Computed properties of Ba4Pd4Li3AgZn4 (R3m)

This crystal was modelled from BaPdAgZn (R3m) by replacing 75% of the Ag by Li in an ordered pattern.

How was it computed?
Our DFT code relaxed the cell in r2SCAN, with our DFT code's soft PAW datasets, plane waves to 500 eV, Gaussian smearing of 0.1 eV. A copy was also relaxed with the hybrid HSE06 (our DFT code) and PBEsol (our DFT code).

Computing times, on virtual CPUs of a shared AMD EPYC server
Method | k-points | One run
r2SCAN (our DFT code) | 5×5×5 | 2.7 min on 1 CPU
PBEsol (our DFT code) | 5×5×5 | 2.5 min on 1 CPU
MGGAC (VASP) | 5×5×5 | not given
r2SCAN+D3(BJ)-ATM (our DFT code) | 5×5×5 | 1.7 min on 1 CPU
HSE06 (our DFT code) | 5×5×5 | 1.9 min on 12 CPUs
One run is the wall time to compute the 16-atom cell from scratch, at fixed geometry with those k-points, plus any analysis of its bands, orbitals and charges, which differs between methods.

HSE06 tends to make a metal's bands too wide and its moments too large, so a GGA is often nearer to measurement. The density of states is a broadened average over interpolated bands, and can be 20% or more from the value at the Fermi level itself.

Where are the atoms?
The crystal is trigonal (R3m). Its primitive cell in fractional coordinates:
a, b, c = 7.64, 7.64, 7.64 Å; α, β, γ = 72.26°, 72.26°, 72.26°
Zn 0.0096 0.5117 0.0117
Zn 0.0154 0.0154 0.5154
Zn 0.5117 0.5117 0.5096
Zn 0.5117 0.0096 0.0117
Pd 0.6899 0.6899 0.1899
Pd 0.6996 0.1934 0.6934
Pd 0.1934 0.6996 0.6934
Pd 0.1934 0.1934 0.1996
Li 0.8159 0.8159 0.8121
Li 0.8159 0.3121 0.3159
Li 0.3121 0.8159 0.3159
Ag 0.303 0.303 0.803
Ba 0.0013 0.0013 0.9932
Ba 0.0013 0.4932 0.5013
Ba 0.4932 0.0013 0.5013
Ba 0.4956 0.4956 0.9956

What does the calculation predict?
Formation energy (eV/atom): r2SCAN gives −0.416, HSE06 gives −0.464, PBEsol gives −0.377
Volume per atom (Å³): r2SCAN gives 24.58, HSE06 gives 25.20, PBEsol gives 23.61
Density of states within 0.4 eV of E_F (states/eV per atom): r2SCAN gives 0.50, HSE06 gives 0.44, PBEsol gives 0.51

It has no band gap in r2SCAN. It has none in HSE06 either.

What is known of its stability?
At 0 K, the machine-learned potential PET-OMat-S finds no imaginary vibration at the zone centre. Its r2SCAN energy of mixing from BaPdAgZn and BaPdLiZn in the R3m structure is −5 meV/atom.